Relaxed structures: MoP

The amount of S in MoP was varied, by putting it in place of one P atom in cells of 36, 16 and 8 atoms. In each cell the atoms and the lattice relaxed.

S substituting for P in MoP (P-6m2), 5.56% S, relaxed in PBE (Quantum ESPRESSO):
{"group": "R3m", "cell": {"a": 9.726, "c": 19.136}, "sites": [["Mo", "9b", 0.222, 0.111, 0.7779], ["Mo", "9b", 0.2221, 0.111, 0.6111], ["Mo", "9b", 0.2221, 0.1111, 0.9446], ["Mo", "9b", 0.2222, 0.4443, 0.9444], ["Mo", "9b", 0.2222, 0.4444, 0.1111], ["Mo", "9b", 0.2222, 0.4444, 0.7776], ["P", "3a", 0, 0, 0.1946], ["P", "3a", 0, 0, 0.3611], ["P", "3a", 0, 0, 0.5276], ["P", "3a", 0, 0, 0.6944], ["P", "3a", 0, 0, 0.8611], ["P", "18c", 0.0002, 0.3335, 0.5278], ["P", "18c", 0.0003, 0.3344, 0.0278], ["S", "3a", 0, 0, 0.0278]]}

S substituting for P in MoP (P-6m2), 12.5% S, relaxed in PBE (Quantum ESPRESSO):
{"group": "P-6m2", "cell": {"a": 6.492, "c": 6.365}, "sites": [["Mo", "2i", "2/3", "1/3", 0.2499], ["Mo", "6n", 0.1665, 0.333, 0.2503], ["P", "1c", "1/3", "2/3", 0], ["P", "3j", 0.3328, 0.1664, 0], ["P", "3k", 0.3347, 0.1674, 0.5], ["S", "1d", "1/3", "2/3", 0.5]]}

S substituting for P in MoP (P-6m2), 25% S, relaxed in PBE (Quantum ESPRESSO):
8
Lattice="-3.2469 0 -3.1857 3.2469 0 -3.1857 0 -5.6184 -3.1857" pbc="T T T"
S 0 -3.741 -7.964
Mo 0 -0.003 -6.369
P 0 -3.752 -4.779
P -1.634 -0.936 -4.779
P 1.634 -0.936 -4.779
Mo -1.623 -2.806 -3.186
Mo 1.623 -2.806 -3.186
Mo 0 -0.003 -3.188
